Relaxed structures: MnCr2O4

Biaxial strain was applied to MnCr2O4 in the (100) plane. Positive strain is tensile. The atoms and the rest of the lattice relaxed, so that the only stress is the imposed one.

MnCr2O4 (I41md), -1.5% biaxial strain in the (100) plane, spin-polarized, relaxed in PBEsol (VASP):
{"group": "Imm2", "cell": {"a": 5.855, "b": 6.038, "c": 8.066}, "sites": [["Cr", "4c", 0.2487, 0, 0.8758], ["Cr", "4d", 0, 0.2511, 0.1257], ["Mn", "2a", 0, 0, 0.4927], ["Mn", "2b", 0, 0.5, 0.7555], ["O", "4c", 0.2202, 0, 0.1193], ["O", "4c", 0.2207, 0.5, 0.1303], ["O", "4d", 0, 0.2194, 0.881], ["O", "4d", 0, 0.2818, 0.3688]]}

MnCr2O4 (I41md), +1.5% biaxial strain in the (100) plane, spin-polarized, relaxed in PBEsol (VASP):
{"group": "Imm2", "cell": {"a": 5.855, "b": 6.034, "c": 8.311}, "sites": [["Cr", "4c", 0.2489, 0.5, 0.3744], ["Cr", "4d", 0, 0.249, 0.1245], ["Mn", "2a", 0, 0, 0.4953], ["Mn", "2b", 0, 0.5, 0.7554], ["O", "4c", 0.2229, 0.5, 0.1352], ["O", "4c", 0.2232, 0, 0.1151], ["O", "4d", 0, 0.2212, 0.8859], ["O", "4d", 0, 0.2779, 0.3644]]}

MnCr2O4 (I41md), +3% biaxial strain in the (100) plane, spin-polarized, relaxed in PBEsol (VASP):
{"group": "Imm2", "cell": {"a": 5.772, "b": 6.123, "c": 8.434}, "sites": [["Cr", "4c", 0.2489, 0.5, 0.3744], ["Cr", "4d", 0, 0.2491, 0.1247], ["Mn", "2a", 0, 0, 0.4912], ["Mn", "2b", 0, 0.5, 0.7591], ["O", "4c", 0.2249, 0, 0.1135], ["O", "4c", 0.2249, 0.5, 0.1369], ["O", "4d", 0, 0.2219, 0.8883], ["O", "4d", 0, 0.2772, 0.3621]]}

MnCr2O4 (I41md), +3% biaxial strain in the (100) plane, other dimensions held, spin-polarized, relaxed in PBEsol (VASP):
{"group": "Imm2", "cell": {"a": 5.944, "b": 6.123, "c": 8.434}, "sites": [["Cr", "4c", 0.2491, 0.5, 0.3745], ["Cr", "4d", 0, 0.2492, 0.1246], ["Mn", "2a", 0, 0, 0.4961], ["Mn", "2b", 0, 0.5, 0.7547], ["O", "4c", 0.2214, 0.5, 0.1361], ["O", "4c", 0.2216, 0, 0.1142], ["O", "4d", 0, 0.22, 0.8868], ["O", "4d", 0, 0.2794, 0.3634]]}
